Relaxed structures from a DFT study of interstitial K in Si3N4 (P63/m)

They can include metastable forms and reference structures, such as a clean host or a free molecule. Learned potentials proposed many of the starting structures, and made any amorphous part.

A periodic cell (KN48Si36, charge +1), relaxed in r2SCAN:
85
Lattice="3.8028 -6.5866 5.8122 -7.6055 0 5.8122 -3.8028 -6.5866 -5.8122" pbc="T T T"
N -2.787 -8.765 -2.194
N -6.219 -6.384 -2.194
N -2.437 -4.601 -2.194
N -1.029 -11.019 -0.763
N -9.049 -6.779 -0.762
N -1.366 -1.953 -0.763
Si -3.601 -9.246 -0.736
N -5.18 -8.544 -0.735
N -1.436 -6.786 -0.736
Si -6.227 -5.437 -0.736
Si -1.614 -5.067 -0.736
N -4.828 -4.424 -0.735
Si -0.224 -10.503 0.706
N -7.626 -8.782 0.714
N -2.784 -8.764 0.714
N -0.008 -8.786 0.713
Si -6.029 -8.108 0.714
Si -9.003 -7.735 0.706
Si -1.389 -7.738 0.714
N -6.221 -6.387 0.713
N -2.439 -4.598 0.714
Si -4.027 -3.906 0.714
N -3.812 -2.186 0.714
Si -2.217 -1.516 0.706
Si -2.425 -12.023 2.164
Si -5.375 -11.61 2.168
N -3.79 -10.966 2.165
N -1.019 -11.02 2.156
Si -3.598 -9.247 2.165
N -5.19 -8.559 2.164
N -9.053 -6.786 2.155
N -1.418 -6.786 2.164
Si -6.23 -5.44 2.165
Si 1.319 -5.423 2.168
Si -9.219 -5.067 2.163
Si -1.615 -5.064 2.165
N -7.622 -4.413 2.164
N -4.836 -4.408 2.164
N -0.029 -4.37 2.165
Si -7.387 -2.719 2.168
Si 0.201 -2.66 2.163
N -1.372 -1.947 2.156
N -6.215 -11.106 3.622
Si -0.236 -10.526 3.618
Si -7.839 -10.402 3.621
N -0.063 -8.809 3.62
N -7.618 -8.722 3.619
N -2.81 -8.742 3.622
Si 1.504 -8.16 3.62
Si -6.005 -8.092 3.622
Si -9.017 -7.711 3.617
Si -1.414 -7.727 3.622
N -6.189 -6.375 3.621
N 1.302 -6.402 3.622
N -2.445 -4.632 3.622
Si -4.024 -3.934 3.622
N -6.531 -2.244 3.622
N -3.766 -2.223 3.62
Si -2.191 -1.515 3.618
Si -5.109 -1.189 3.621
Si -5.372 -11.61 5.073
N -3.789 -10.964 5.077
Si -3.597 -9.245 5.077
N -5.185 -8.551 5.083
N -1.426 -6.786 5.083
Si -6.229 -5.442 5.077
Si 1.317 -5.42 5.074
Si -1.617 -5.064 5.078
N -7.62 -4.415 5.077
N -4.832 -4.417 5.083
N -0.033 -4.371 5.077
Si -7.389 -2.72 5.073
N -6.238 -11.194 6.515
N -2.794 -8.756 6.538
Si -6.02 -8.108 6.534
Si -1.393 -7.731 6.534
N -6.208 -6.382 6.538
N 1.391 -6.378 6.516
N -2.442 -4.612 6.539
Si -4.031 -3.914 6.534
N -6.596 -2.179 6.515
N -5.171 -8.544 8.004
N -1.44 -6.778 8.004
N -4.831 -4.435 8.004
K -3.815 -6.586 9.433

A periodic cell (KN48Si36, charge -1), relaxed in r2SCAN:
85
Lattice="3.8028 -6.5866 5.8122 -7.6055 0 5.8122 -3.8028 -6.5866 -5.8122" pbc="T T T"
N -2.784 -8.771 -2.186
N -6.208 -6.378 -2.181
N -2.428 -4.62 -2.169
N -1.027 -11.043 -0.753
N -9.048 -6.78 -0.757
N -1.351 -1.959 -0.755
Si -3.594 -9.257 -0.723
N -5.168 -8.551 -0.74
N -1.417 -6.792 -0.722
Si -6.233 -5.428 -0.734
Si -1.597 -5.068 -0.719
N -4.826 -4.421 -0.732
Si -0.2 -10.52 0.691
N -7.607 -8.769 0.703
N -2.777 -8.759 0.723
N -0.001 -8.8 0.708
Si -6.01 -8.11 0.71
Si -1.372 -7.75 0.723
Si -8.992 -7.729 0.711
N -6.193 -6.385 0.713
N -2.435 -4.626 0.732
Si -4.009 -3.92 0.713
N -3.778 -2.208 0.703
Si -2.189 -1.527 0.708
Si -7.398 -2.753 2.14
Si -2.404 -12.023 2.171
Si -5.351 -11.624 2.17
N -3.772 -10.967 2.171
N -1.001 -11.015 2.167
Si -3.588 -9.249 2.17
N -5.177 -8.556 2.16
N -9.04 -6.803 2.17
N -1.399 -6.801 2.171
Si -6.207 -5.448 2.173
Si 1.32 -5.405 2.179
Si -9.209 -5.088 2.192
Si -1.612 -5.085 2.178
N -7.609 -4.444 2.176
N -4.819 -4.409 2.176
N -0.038 -4.373 2.167
Si 0.206 -2.663 2.157
N -1.36 -1.937 2.172
N -6.212 -11.136 3.622
Si -0.214 -10.517 3.632
N -0.033 -8.8 3.631
N -7.604 -8.728 3.625
N -2.801 -8.748 3.635
Si -6.002 -8.087 3.612
Si 1.54 -8.143 3.634
Si -9.006 -7.727 3.629
Si -1.397 -7.74 3.631
N -6.173 -6.372 3.632
N 1.331 -6.395 3.619
N -2.441 -4.658 3.63
Si -4.006 -3.932 3.647
N -6.546 -2.233 3.605
N -3.761 -2.223 3.638
Si -2.189 -1.507 3.624
Si -5.117 -1.192 3.624
Si -7.812 -10.417 3.666
Si -5.398 -11.612 5.085
N -3.799 -10.962 5.096
Si -3.601 -9.242 5.109
N -5.179 -8.544 5.067
N -1.406 -6.791 5.089
Si -6.221 -5.448 5.091
Si 1.333 -5.442 5.075
Si -1.615 -5.063 5.094
N -7.606 -4.409 5.098
N -4.827 -4.419 5.094
N -0.025 -4.382 5.098
Si -7.384 -2.7 5.077
Si -6.01 -8.144 6.532
Si -1.336 -7.735 6.542
N 1.407 -6.388 6.527
Si -4.024 -3.895 6.537
N -6.582 -2.175 6.521
N -6.227 -11.213 6.552
N -2.775 -8.724 6.555
N -6.171 -6.395 6.558
N -2.449 -4.628 6.556
N -5.19 -8.608 7.998
N -1.345 -6.787 7.999
N -4.855 -4.37 8.012
K -3.801 -6.588 8.79

A periodic cell (KN48Si36, atomic moments summing to 0.3 μB), relaxed in r2SCAN:
85
Lattice="3.8028 -6.5866 5.8122 -7.6055 0 5.8122 -3.8028 -6.5866 -5.8122" pbc="T T T"
N -2.78 -8.77 -2.184
N -6.208 -6.382 -2.182
N -2.428 -4.615 -2.178
N -1.018 -11.036 -0.755
N -9.045 -6.784 -0.756
N -1.353 -1.955 -0.755
Si -3.592 -9.259 -0.726
N -5.168 -8.553 -0.733
N -1.414 -6.789 -0.726
Si -6.229 -5.433 -0.731
Si -1.596 -5.067 -0.725
N -4.827 -4.421 -0.731
Si -0.205 -10.517 0.702
N -7.609 -8.772 0.711
N -2.776 -8.76 0.721
N -0.003 -8.798 0.712
Si -6.012 -8.11 0.716
Si -8.994 -7.733 0.713
Si -1.376 -7.746 0.721
N -6.196 -6.388 0.717
N -2.435 -4.619 0.724
Si -4.013 -3.917 0.715
N -3.786 -2.203 0.71
Si -2.195 -1.522 0.712
Si -2.407 -12.027 2.171
Si -5.344 -11.612 2.172
N -3.767 -10.962 2.172
N -1.002 -11.021 2.166
Si -3.585 -9.244 2.172
N -5.177 -8.56 2.167
N -9.041 -6.798 2.168
N -1.401 -6.796 2.171
Si -6.208 -5.451 2.174
Si 1.312 -5.408 2.175
Si -9.211 -5.082 2.18
Si -1.615 -5.078 2.175
N -7.608 -4.442 2.174
N -4.823 -4.409 2.173
N -0.039 -4.37 2.169
Si -7.386 -2.754 2.159
Si 0.209 -2.661 2.164
N -1.36 -1.94 2.17
N -6.214 -11.134 3.619
Si -0.219 -10.523 3.63
Si -7.822 -10.416 3.646
N -0.041 -8.806 3.629
N -7.604 -8.73 3.627
N -2.801 -8.745 3.635
Si 1.532 -8.155 3.631
Si -5.999 -8.094 3.623
Si -9.004 -7.723 3.627
Si -1.398 -7.736 3.631
N -6.172 -6.378 3.633
N 1.335 -6.401 3.617
N -2.441 -4.651 3.631
Si -4.01 -3.933 3.639
N -6.538 -2.23 3.612
N -3.758 -2.224 3.633
Si -2.185 -1.513 3.627
Si -5.108 -1.189 3.627
Si -5.39 -11.622 5.079
N -3.796 -10.966 5.09
Si -3.596 -9.246 5.098
N -5.179 -8.553 5.08
N -1.408 -6.793 5.09
Si -6.218 -5.445 5.089
Si 1.344 -5.44 5.074
Si -1.61 -5.068 5.09
N -7.604 -4.407 5.09
N -4.825 -4.415 5.091
N -0.019 -4.386 5.091
Si -7.381 -2.699 5.077
N -6.227 -11.208 6.536
Si -6.015 -8.135 6.537
Si -1.351 -7.737 6.542
N 1.405 -6.385 6.526
Si -4.025 -3.898 6.538
N -6.583 -2.178 6.523
N -2.783 -8.736 6.555
N -6.174 -6.392 6.555
N -2.446 -4.631 6.555
N -5.186 -8.61 8
N -1.354 -6.78 8.001
N -4.858 -4.377 8.007
K -3.801 -6.587 8.821

A periodic cell (KN48Si36, charge +1), relaxed in r2SCAN:
85
Lattice="3.8028 -6.5866 5.8122 -7.6055 0 5.8122 -3.8028 -6.5866 -5.8122" pbc="T T T"
N -2.777 -8.769 -2.183
N -6.204 -6.386 -2.183
N -2.428 -4.61 -2.182
N -1.011 -11.026 -0.755
N -9.042 -6.788 -0.755
N -1.356 -1.952 -0.755
Si -3.589 -9.261 -0.729
N -5.17 -8.561 -0.728
N -1.411 -6.787 -0.728
Si -6.224 -5.437 -0.729
Si -1.594 -5.068 -0.729
N -4.827 -4.418 -0.728
Si -0.212 -10.513 0.713
N -7.61 -8.774 0.718
N -2.777 -8.761 0.719
N -0.006 -8.793 0.718
Si -6.012 -8.11 0.72
Si -8.996 -7.737 0.713
Si -1.38 -7.742 0.72
N -6.197 -6.391 0.719
N -2.434 -4.614 0.719
Si -4.016 -3.914 0.72
N -3.792 -2.199 0.718
Si -2.2 -1.517 0.714
Si -2.406 -12.03 2.171
Si -5.332 -11.601 2.173
N -3.759 -10.957 2.173
N -1.004 -11.023 2.166
Si -3.58 -9.24 2.175
N -5.178 -8.566 2.173
N -9.043 -6.796 2.166
N -1.403 -6.791 2.173
Si -6.21 -5.456 2.175
Si 1.302 -5.407 2.173
Si -9.215 -5.078 2.172
Si -1.618 -5.071 2.175
N -7.608 -4.443 2.174
N -4.828 -4.41 2.173
N -0.04 -4.366 2.173
Si -7.378 -2.759 2.173
Si 0.211 -2.657 2.171
N -1.362 -1.946 2.167
N -6.217 -11.137 3.614
Si -0.223 -10.526 3.627
Si -7.832 -10.414 3.63
N -0.046 -8.808 3.629
N -7.603 -8.732 3.629
N -2.799 -8.741 3.636
Si 1.525 -8.165 3.63
Si -5.995 -8.098 3.632
Si -9.003 -7.72 3.628
Si -1.399 -7.733 3.632
N -6.169 -6.381 3.636
N 1.343 -6.405 3.615
N -2.44 -4.643 3.636
Si -4.013 -3.935 3.631
N -6.536 -2.224 3.615
N -3.759 -2.226 3.63
Si -2.183 -1.52 3.628
Si -5.102 -1.187 3.63
Si -5.385 -11.631 5.075
N -3.794 -10.971 5.085
Si -3.59 -9.251 5.089
N -5.177 -8.559 5.091
N -1.408 -6.794 5.092
Si -6.215 -5.441 5.089
Si 1.356 -5.437 5.075
Si -1.603 -5.073 5.09
N -7.602 -4.405 5.085
N -4.822 -4.412 5.092
N -0.012 -4.39 5.085
Si -7.379 -2.697 5.075
N -6.229 -11.202 6.524
Si -6.02 -8.129 6.541
Si -1.36 -7.739 6.541
N 1.406 -6.383 6.524
Si -4.027 -3.898 6.542
N -6.585 -2.181 6.524
N -2.79 -8.742 6.556
N -6.173 -6.389 6.557
N -2.444 -4.635 6.557
N -5.186 -8.615 8.003
N -1.357 -6.774 8.003
N -4.865 -4.377 8.003
K -3.803 -6.589 8.784

A periodic cell (KN48Si36, atomic moments summing to 0.4 μB), relaxed in r2SCAN:
85
Lattice="3.8028 -6.5866 5.8122 -7.6055 0 5.8122 -3.8028 -6.5866 -5.8122" pbc="T T T"
N -2.778 -8.743 -2.178
N -6.17 -6.383 -2.176
N -2.43 -4.658 -2.152
N -0.968 -11.031 -0.731
Si -3.574 -9.241 -0.721
N -5.169 -8.557 -0.726
N -9.034 -6.788 -0.719
N -1.376 -6.804 -0.72
Si -6.186 -5.46 -0.715
Si -1.624 -5.087 -0.666
N -4.8 -4.423 -0.703
N -1.366 -1.962 -0.72
Si -0.198 -10.525 0.732
N -7.588 -8.764 0.728
N -0.012 -8.811 0.719
N -2.79 -8.746 0.735
Si -5.991 -8.111 0.731
Si -1.383 -7.758 0.727
Si -8.98 -7.736 0.729
N -6.167 -6.391 0.745
Si -2.192 -1.528 0.739
N -2.406 -4.683 0.818
Si -3.969 -3.96 0.765
N -3.765 -2.241 0.755
Si -5.386 -11.65 2.12
N 0.048 -4.375 2.148
Si -2.411 -12.024 2.181
N -3.789 -10.979 2.185
N -1.01 -11.005 2.188
Si -3.576 -9.264 2.188
N -5.168 -8.567 2.193
N -1.389 -6.852 2.177
N -8.987 -6.797 2.185
Si -6.227 -5.44 2.192
Si 1.405 -5.428 2.177
Si -9.197 -5.081 2.202
N -7.608 -4.405 2.202
N -4.872 -4.375 2.188
Si -7.392 -2.691 2.186
Si 0.223 -2.672 2.181
N -1.365 -1.976 2.192
Si -1.526 -5.125 2.362
N -6.202 -11.207 3.607
Si -7.792 -10.524 3.622
Si -0.194 -10.526 3.647
N -7.613 -8.802 3.627
N 0.04 -8.82 3.635
Si -6.033 -8.147 3.634
Si 1.612 -8.11 3.636
Si -1.307 -7.758 3.638
Si -8.98 -7.744 3.636
N 1.445 -6.388 3.625
Si -4.107 -3.817 3.639
N -6.594 -2.167 3.633
N -3.823 -2.132 3.638
Si -2.206 -1.52 3.635
Si -5.209 -1.119 3.633
N -2.77 -8.761 3.661
N -6.172 -6.394 3.664
N -2.565 -4.568 3.657
Si -1.441 -5.086 4.893
Si -5.397 -11.662 5.081
N -3.784 -11.038 5.098
Si -3.571 -9.359 5.09
N -5.197 -8.656 5.089
N -1.312 -6.841 5.116
K -3.781 -6.574 5.137
Si -6.315 -5.394 5.101
Si 1.42 -5.439 5.083
N -7.659 -4.369 5.091
N 0.092 -4.353 5.122
N -4.922 -4.318 5.106
Si -7.395 -2.66 5.097
N -2.393 -4.637 6.445
N -2.786 -8.775 6.534
Si -6.042 -8.154 6.544
N -6.171 -6.401 6.522
N 1.427 -6.39 6.543
Si -3.976 -3.884 6.521
N -6.584 -2.151 6.542
N -6.213 -11.209 6.551
Si -1.327 -7.793 6.561
N -5.173 -8.569 7.985
N -1.418 -6.794 7.976
N -4.776 -4.431 7.97

A periodic cell (KN48Si36, charge -1), relaxed in r2SCAN:
85
Lattice="3.8028 -6.5866 5.8122 -7.6055 0 5.8122 -3.8028 -6.5866 -5.8122" pbc="T T T"
N -2.711 -8.775 -2.159
N -6.204 -6.382 -2.195
N -2.396 -4.645 -2.176
N -5.157 -8.553 -0.802
Si -6.228 -5.397 -0.753
N -0.98 -11.021 -0.724
Si -3.557 -9.229 -0.683
N -9.038 -6.831 -0.746
N -1.36 -6.833 -0.712
Si -1.568 -5.115 -0.727
N -4.784 -4.434 -0.742
N -1.294 -1.949 -0.708
Si -6.011 -8.046 0.612
Si -0.194 -10.534 0.739
N -7.596 -8.746 0.658
Si -8.984 -7.744 0.718
N -6.213 -6.347 0.67
N -2.399 -4.656 0.727
Si -3.987 -3.958 0.719
N -3.72 -2.244 0.72
Si -2.152 -1.517 0.724
N -2.82 -8.76 0.789
N -0.048 -8.821 0.789
Si -1.431 -7.774 0.766
N -5.19 -8.445 1.984
Si -7.341 -2.756 2.12
Si -2.403 -12.008 2.176
Si -5.334 -11.663 2.178
N -3.775 -10.994 2.16
N -0.974 -11.036 2.194
N -8.979 -6.831 2.187
N -1.336 -6.779 2.196
Si -6.187 -5.507 2.187
Si 1.349 -5.397 2.201
Si -9.169 -5.107 2.185
Si -1.57 -5.075 2.188
N -7.577 -4.455 2.196
N -4.784 -4.462 2.178
N -0.001 -4.354 2.217
Si 0.251 -2.652 2.209
N -1.327 -1.946 2.171
Si -3.73 -9.234 2.388
N -6.239 -11.308 3.613
Si -7.778 -10.53 3.629
Si -0.171 -10.497 3.634
N -7.493 -8.846 3.634
N -2.587 -8.758 3.63
Si -5.764 -8.304 3.632
Si -8.869 -7.791 3.648
Si -1.262 -7.73 3.646
N -6.121 -6.462 3.638
N 1.444 -6.37 3.641
N -2.402 -4.632 3.649
Si -3.994 -3.943 3.632
N -6.552 -2.236 3.61
N -3.783 -2.219 3.602
Si -2.196 -1.513 3.595
Si -5.176 -1.188 3.609
N 0.111 -8.782 3.656
Si 1.681 -8.098 3.662
Si -3.776 -9.288 4.8
Si -5.387 -11.698 5.074
N -3.824 -11.012 5.072
N -1.343 -6.782 5.119
Si -6.24 -5.491 5.067
Si 1.411 -5.424 5.097
Si -1.523 -5.039 5.095
N -4.799 -4.455 5.104
N -7.59 -4.418 5.082
N 0.048 -4.372 5.084
Si -7.35 -2.71 5.079
N -5.19 -8.434 5.31
N -6.213 -11.241 6.542
N -2.716 -8.88 6.484
Si -1.316 -7.85 6.513
K -3.792 -6.617 6.547
N 1.44 -6.387 6.536
N -2.379 -4.55 6.54
Si -3.992 -3.836 6.53
N -6.55 -2.212 6.545
N -6.297 -6.369 6.591
Si -6.114 -8.116 6.651
N -5.121 -8.55 8.026
N -1.409 -6.832 7.952
N -4.801 -4.421 7.968

A periodic cell (KN48Si36, charge -1), relaxed in r2SCAN:
85
Lattice="3.8028 -6.5866 5.8122 -7.6055 0 5.8122 -3.8028 -6.5866 -5.8122" pbc="T T T"
N -2.771 -8.762 -2.173
Si -5.984 -8.066 -2.173
N -6.122 -6.345 -2.151
N -2.451 -4.668 -2.212
Si -4.005 -3.912 -2.104
N -1.337 -6.839 -0.767
Si -1.527 -5.123 -0.82
N -1.012 -10.978 -0.739
Si -3.571 -9.257 -0.716
N -5.148 -8.544 -0.718
N -9.003 -6.795 -0.727
Si -6.15 -5.392 -0.686
N -1.346 -1.959 -0.732
N -4.775 -4.372 -0.635
N -2.366 -4.727 0.57
Si -0.212 -10.484 0.726
N -7.613 -8.823 0.717
N 0.034 -8.778 0.72
Si -6.043 -8.157 0.714
Si -8.972 -7.765 0.705
Si -1.315 -7.708 0.735
N -6.218 -6.415 0.743
N -3.752 -2.15 0.719
Si -2.178 -1.493 0.727
N -2.763 -8.73 0.75
Si -3.827 -3.87 0.996
Si -9.279 -5.098 2.148
Si -2.366 -12.022 2.197
Si -5.383 -11.686 2.206
N -3.779 -11.026 2.203
N -1.011 -10.952 2.2
Si -3.561 -9.343 2.183
N -5.193 -8.657 2.172
N -9.006 -6.817 2.161
N -1.331 -6.729 2.18
K -3.832 -6.564 2.193
Si -6.391 -5.417 2.174
Si 1.345 -5.414 2.156
Si -1.68 -4.846 2.176
N -7.733 -4.381 2.153
N -5.08 -4.34 2.182
N -0.006 -4.334 2.171
Si -7.39 -2.68 2.174
Si 0.233 -2.642 2.173
N -1.326 -1.906 2.185
Si -3.825 -3.864 3.367
N -6.22 -11.224 3.642
Si -7.813 -10.54 3.602
N -7.606 -8.83 3.597
N 0.035 -8.782 3.626
N -2.772 -8.728 3.617
Si -6.038 -8.16 3.626
Si 1.615 -8.091 3.631
Si -8.964 -7.777 3.613
Si -1.312 -7.713 3.626
N -6.215 -6.425 3.599
N 1.409 -6.363 3.627
N -6.585 -2.162 3.622
Si -5.163 -1.17 3.637
N -3.76 -2.138 3.664
N -2.357 -4.707 3.782
Si -6.142 -5.41 5.035
N -7.558 -4.404 5.014
N -4.742 -4.427 4.994
Si -5.377 -11.664 5.085
N -3.783 -10.976 5.092
Si -3.567 -9.257 5.087
N -5.166 -8.559 5.071
N -1.345 -6.824 5.117
Si 1.409 -5.423 5.087
N 0.04 -4.384 5.144
Si -7.376 -2.687 5.066
Si -1.531 -5.113 5.173
N -6.269 -11.24 6.508
N -2.787 -8.743 6.537
Si -5.987 -8.081 6.532
N -6.187 -6.362 6.507
N 1.477 -6.358 6.543
Si -4.001 -3.965 6.471
N -6.574 -2.178 6.521
Si -1.348 -7.774 6.552
N -2.399 -4.637 6.587
N -5.16 -8.521 7.985
N -1.393 -6.81 8
N -4.819 -4.437 7.959

A periodic cell (KN96Si72, charge +1), relaxed in r2SCAN:
169
Lattice="0 13.1731 0 11.4083 6.5866 0 -3.8028 6.5866 -11.6244" pbc="T T T"
N -2.427 8.551 -10.909
N 1.022 10.999 -10.893
N 3.809 10.978 -10.909
Si -2.213 11.65 -10.892
Si 5.399 11.653 -10.902
Si 2.423 12.018 -10.892
N -2.395 13.373 -10.893
N 5.214 13.381 -10.908
N 1.37 15.145 -10.893
Si -0.213 15.849 -10.892
Si 7.392 15.842 -10.902
N -2.79 17.584 -10.908
N -0.006 17.569 -10.909
N 4.824 17.576 -10.895
N 7.602 17.556 -10.909
Si 1.589 18.242 -10.896
Si -1.386 18.607 -10.902
Si 6.221 18.601 -10.896
N 1.4 19.965 -10.895
N 5.181 21.736 -10.895
Si 3.595 22.433 -10.895
N -1.418 6.379 -9.451
N 6.232 11.209 -9.451
N 6.591 15.342 -9.451
Si -1.592 8.104 -9.446
N -0.003 8.782 -9.447
N 2.783 8.763 -9.446
Si 0.209 10.499 -9.442
N -1.379 11.198 -9.44
N 2.397 12.966 -9.44
Si -2.421 14.327 -9.442
Si 5.183 14.328 -9.446
Si 2.209 14.69 -9.442
N -1.022 15.352 -9.44
N 3.801 15.365 -9.447
Si 4.01 17.083 -9.443
N 2.425 17.788 -9.447
N 6.197 19.552 -9.447
Si 1.38 20.916 -9.443
Si 6.015 21.277 -9.443
N 7.606 21.955 -9.447
Si 7.814 23.67 -9.445
Si -1.385 5.429 -7.994
N -2.427 8.555 -7.995
Si 3.592 9.26 -7.993
N 1.015 10.998 -7.988
N 3.803 10.978 -7.992
Si -2.213 11.654 -7.988
Si 5.394 11.655 -7.994
Si 2.42 12.016 -7.988
N -2.392 13.379 -7.988
N 5.211 13.38 -7.995
N 1.373 15.14 -7.988
Si -0.21 15.847 -7.988
Si 7.396 15.845 -7.994
N -0.003 17.564 -7.992
N 4.819 17.582 -7.992
N 7.605 17.562 -7.992
Si 1.59 18.24 -7.993
Si 6.223 18.602 -7.993
N 1.408 19.965 -7.992
N 5.177 21.729 -7.992
N 8.621 24.168 -7.995
N -1.41 6.378 -6.541
Si 1.382 7.742 -6.541
Si -1.591 8.104 -6.542
N 0 8.783 -6.537
N 2.782 8.765 -6.54
Si 0.208 10.498 -6.538
Si 7.813 10.496 -6.542
N -1.374 11.207 -6.531
N 6.228 11.202 -6.54
N 2.386 12.965 -6.531
Si 5.183 14.33 -6.542
Si 2.21 14.691 -6.538
N -1.016 15.343 -6.531
N 6.587 15.349 -6.54
N 3.799 15.367 -6.537
Si 4.011 17.085 -6.541
N 2.424 17.785 -6.54
N 6.199 19.552 -6.54
Si 8.987 20.914 -6.538
Si 6.013 21.276 -6.541
N 7.606 21.952 -6.537
N -0.003 4.384 -5.074
Si 1.59 5.064 -5.089
Si -1.385 5.428 -5.09
N 1.408 6.787 -5.09
N 5.173 8.558 -5.089
Si 3.59 9.262 -5.089
N 1.012 10.998 -5.075
N 3.798 10.982 -5.074
N 8.627 10.989 -5.09
Si 5.393 11.656 -5.09
Si 2.417 12.021 -5.081
N 5.203 13.378 -5.09
N 1.375 15.137 -5.074
N 8.983 15.149 -5.09
Si -0.213 15.843 -5.081
Si 7.398 15.846 -5.09
N 4.824 17.585 -5.09
N 7.611 17.564 -5.074
Si 9.201 18.24 -5.081
Si 6.225 18.604 -5.089
N 9.018 19.968 -5.075
N -1.018 2.155 -3.607
N 2.428 4.616 -3.636
N 6.193 6.38 -3.636
Si 1.39 7.73 -3.637
Si 5.998 8.102 -3.637
N -0.005 8.755 -3.635
N 2.784 8.76 -3.636
N 7.584 8.797 -3.635
Si 0.225 10.447 -3.635
Si 7.815 10.509 -3.639
N 6.241 11.218 -3.639
N 2.374 12.974 -3.607
N 9.978 12.968 -3.639
Si 5.193 14.321 -3.639
Si 2.246 14.73 -3.634
Si 9.805 14.685 -3.639
N 6.594 15.33 -3.639
N 3.826 15.377 -3.635
Si 4.017 17.098 -3.637
N 10.049 17.8 -3.607
Si 8.934 20.925 -3.635
Si -0.218 2.771 -2.179
N -0.002 4.447 -2.179
N 4.806 4.423 -2.179
Si 1.611 5.081 -2.179
Si 6.2 5.44 -2.179
N 1.427 6.797 -2.179
N 5.172 8.537 -2.179
Si 3.595 9.235 -2.179
N 1.083 10.923 -2.18
N 3.851 10.949 -2.179
N 8.627 10.991 -2.18
Si 5.426 11.657 -2.18
Si 2.508 11.974 -2.179
Si 10.006 12.043 -2.18
K -0.001 13.17 -2.179
N 5.205 13.376 -2.18
N 8.981 15.148 -2.18
N 1.404 15.235 -2.18
Si 7.382 15.817 -2.18
N 7.555 17.534 -2.179
Si 9.115 18.184 -2.18
N 8.918 19.944 -2.18
N 10.391 8.741 -0.752
N 2.373 12.974 -0.752
N 10.049 17.8 -0.752
Si 4.017 3.925 -0.722
N 2.428 4.616 -0.721
N 6.194 6.38 -0.721
Si 1.39 7.729 -0.721
Si 8.935 7.752 -0.725
Si 5.998 8.102 -0.721
N -0.004 8.755 -0.726
N 2.784 8.76 -0.721
N 7.584 8.796 -0.725
Si 0.225 10.447 -0.725
Si 7.815 10.509 -0.722
N 6.241 11.218 -0.722
N 9.979 12.968 -0.722
Si 5.193 14.322 -0.721
Si 2.246 14.73 -0.725
Si 9.806 14.686 -0.721
N 6.594 15.33 -0.721
N 3.826 15.378 -0.726
